Relaxed structures: Sr2Cu4GaSn3

One point defect at a time was put into Sr2Cu4GaSn3: Cu vacancy (site 1 of 3); Ga-on-Sn antisite (4-fold site). The perfect cell has 30 atoms. Its lattice was held, and the atoms relaxed.

Sr2Cu4GaSn3 (P-4m2), relaxed in r2SCAN+SOC:
{"group": "P-4m2", "cell": {"a": 4.465, "c": 10.644}, "sites": [["Cu", "1a", 0, 0, 0], ["Cu", "1b", 0.5, 0.5, 0], ["Cu", "2g", 0, 0.5, 0.6261], ["Ga", "1c", 0.5, 0.5, 0.5], ["Sn", "1d", 0, 0, 0.5], ["Sn", "2g", 0, 0.5, 0.8721], ["Sr", "2g", 0, 0.5, 0.247]]}

A neutral Cu vacancy (site 1 of 3) in Sr2Cu4GaSn3 (P-4m2), 30-atom cell, relaxed in r2SCAN:
{"group": "C222", "cell": {"a": 6.316, "b": 18.948, "c": 10.644}, "sites": [["Cu", "2b", 0, 0.5, 0], ["Cu", "4g", 0, 0.1728, 0], ["Cu", "4g", 0, 0.3267, 0], ["Cu", "4k", 0.25, 0.25, 0.618], ["Cu", "8l", 0.2483, 0.0817, 0.366], ["Ga", "2c", 0, 0.5, 0.5], ["Ga", "4h", 0, 0.1637, 0.5], ["Sn", "2d", 0, 0, 0.5], ["Sn", "4h", 0, 0.3375, 0.5], ["Sn", "4k", 0.25, 0.25, 0.8629], ["Sn", "8l", 0.2446, 0.0843, 0.1148], ["Sr", "4k", 0.25, 0.25, 0.252], ["Sr", "8l", 0.2476, 0.4179, 0.757]]}

A neutral Cu vacancy (site 1 of 3) in Sr2Cu4GaSn3 (P-4m2), 30-atom cell, relaxed in PBEsol:
{"group": "C222", "cell": {"a": 6.263, "b": 18.79, "c": 10.543}, "sites": [["Cu", "2b", 0, 0.5, 0], ["Cu", "4g", 0, 0.174, 0], ["Cu", "4g", 0, 0.3275, 0], ["Cu", "4k", 0.25, 0.25, 0.6176], ["Cu", "8l", 0.2478, 0.0815, 0.3645], ["Ga", "2c", 0, 0.5, 0.5], ["Ga", "4h", 0, 0.1636, 0.5], ["Sn", "2d", 0, 0, 0.5], ["Sn", "4h", 0, 0.3377, 0.5], ["Sn", "4k", 0.25, 0.25, 0.8615], ["Sn", "8l", 0.2386, 0.083, 0.1137], ["Sr", "4k", 0.25, 0.25, 0.2517], ["Sr", "8l", 0.2446, 0.4176, 0.7564]]}

A neutral Cu vacancy (site 1 of 3) in Sr2Cu4GaSn3 (P-4m2), 30-atom cell, relaxed in r2SCAN+SOC:
{"group": "C222", "cell": {"a": 6.314, "b": 18.942, "c": 10.644}, "sites": [["Cu", "2b", 0, 0.5, 0], ["Cu", "4g", 0, 0.1728, 0], ["Cu", "4g", 0, 0.3267, 0], ["Cu", "4k", 0.25, 0.25, 0.618], ["Cu", "8l", 0.2483, 0.0817, 0.3661], ["Ga", "2c", 0, 0.5, 0.5], ["Ga", "4h", 0, 0.1637, 0.5], ["Sn", "2d", 0, 0, 0.5], ["Sn", "4h", 0, 0.3375, 0.5], ["Sn", "4k", 0.25, 0.25, 0.8629], ["Sn", "8l", 0.2446, 0.0843, 0.1149], ["Sr", "4k", 0.25, 0.25, 0.252], ["Sr", "8l", 0.2476, 0.4179, 0.757]]}

A neutral Ga-on-Sn antisite (4-fold site) in Sr2Cu4GaSn3 (P-4m2), 30-atom cell, relaxed in r2SCAN:
{"group": "C222", "cell": {"a": 6.316, "b": 18.948, "c": 10.644}, "sites": [["Cu", "2a", 0, 0, 0], ["Cu", "2b", 0, 0.5, 0], ["Cu", "4g", 0, 0.1641, 0], ["Cu", "4g", 0, 0.3361, 0], ["Cu", "4k", 0.25, 0.25, 0.6267], ["Cu", "8l", 0.2412, 0.0802, 0.381], ["Ga", "2c", 0, 0.5, 0.5], ["Ga", "2d", 0, 0, 0.5], ["Ga", "4h", 0, 0.1652, 0.5], ["Sn", "4h", 0, 0.3332, 0.5], ["Sn", "4k", 0.25, 0.25, 0.875], ["Sn", "8l", 0.2496, 0.0821, 0.1317], ["Sr", "4k", 0.25, 0.25, 0.2462], ["Sr", "8l", 0.2491, 0.0833, 0.7491]]}

A neutral Ga-on-Sn antisite (4-fold site) in Sr2Cu4GaSn3 (P-4m2), 30-atom cell, relaxed in PBEsol:
{"group": "C222", "cell": {"a": 6.263, "b": 18.79, "c": 10.543}, "sites": [["Cu", "2a", 0, 0, 0], ["Cu", "2b", 0, 0.5, 0], ["Cu", "4g", 0, 0.1633, 0], ["Cu", "4g", 0, 0.3368, 0], ["Cu", "4k", 0.25, 0.25, 0.628], ["Cu", "8l", 0.2412, 0.0803, 0.3808], ["Ga", "2c", 0, 0.5, 0.5], ["Ga", "2d", 0, 0, 0.5], ["Ga", "4h", 0, 0.1656, 0.5], ["Sn", "4h", 0, 0.333, 0.5], ["Sn", "4k", 0.25, 0.25, 0.8755], ["Sn", "8l", 0.2498, 0.0819, 0.1332], ["Sr", "4k", 0.25, 0.25, 0.2454], ["Sr", "8l", 0.249, 0.0835, 0.749]]}

A neutral Ga-on-Sn antisite (4-fold site) in Sr2Cu4GaSn3 (P-4m2), 30-atom cell, relaxed in r2SCAN+SOC:
{"group": "C222", "cell": {"a": 6.314, "b": 18.942, "c": 10.644}, "sites": [["Cu", "2a", 0, 0, 0], ["Cu", "2b", 0, 0.5, 0], ["Cu", "4g", 0, 0.1642, 0], ["Cu", "4g", 0, 0.336, 0], ["Cu", "4k", 0.25, 0.25, 0.6266], ["Cu", "8l", 0.2412, 0.0802, 0.3809], ["Ga", "2c", 0, 0.5, 0.5], ["Ga", "2d", 0, 0, 0.5], ["Ga", "4h", 0, 0.1651, 0.5], ["Sn", "4h", 0, 0.3332, 0.5], ["Sn", "4k", 0.25, 0.25, 0.8748], ["Sn", "8l", 0.2496, 0.0822, 0.1317], ["Sr", "4k", 0.25, 0.25, 0.2463], ["Sr", "8l", 0.2492, 0.0833, 0.7491]]}
